Crystal record: KAg2VO4 (I-42m)

The starting structure is a calculated one from the Alexandria database (agm004773641).

Structure relaxed by HSE06 in our DFT code. Relaxed separately: r2SCAN (our DFT code), the machine-learned potential SevenNet-l3i5 and r2SCAN+rVV10 (our DFT code).

Computing times, on virtual CPUs of a shared AMD EPYC server
Method | k-points | One run
HSE06 (our DFT code) | 6×6×6 | 64 s on 4 CPUs
r2SCAN (our DFT code) | 6×6×6 | 46 s on 1 CPU
r2SCAN+rVV10 (our DFT code) | 6×6×6 | 31 s on 1 CPU
r2SCAN0 (VASP) | 3×3×3 | not given
SevenNet-l3i5 | n/a | under 1 s on 1 CPU
One run is the wall time to compute the 8-atom cell from scratch, at fixed geometry with those k-points, plus any analysis of its bands, orbitals and charges, which differs between methods. Semilocal runs correct the energies, forces and stresses of r2SCAN0 (VASP) for a coarse k-mesh, and a single run's time leaves them out.

Property | HSE06 | r2SCAN | SevenNet-l3i5 | r2SCAN+rVV10
Band gap (eV) | 2.78 | 1.55 | n/a | 1.42
Formation energy (eV/atom) | −1.527 | −1.637 | n/a | −1.655
Volume per atom (Å³) | 15.82 | 15.19 | 15.99 | 14.84
Harmonic-mean electron mass (m_e) | n/a | n/a | n/a | 1.157
Harmonic-mean hole mass (m_e) | n/a | 1.09 | n/a | 1.03
Highest TO phonon at Γ (cm⁻¹) | 832 | 788 | 733 | n/a

r2SCAN0 typically makes a semiconductor's gap 0.7 eV too wide. The hybrid r2SCAN0 in the program VASP disagrees on the band gap, giving 3.64 eV. SOGGA11 in the program VASP has no result, as it relaxes the crystal to another structure.

At 0 K, HSE06 finds no imaginary vibration at the zone centre, though PBEsol in our DFT code finds a vibration that is very soft or unstable.

Tetragonal, I-42m (No. 121), with a = 5.822 Å, c = 7.470 Å
O 8i (0.170, 0.170, 0.369)
K 2a (0, 0, 0)
V 2b (0, 0, 1/2)
Ag 4d (0, 1/2, 1/4)

K has 8 O at 2.89 to 3.09 Å; V has 4 O at 1.71 Å; Ag has 4 O at 2.34 Å.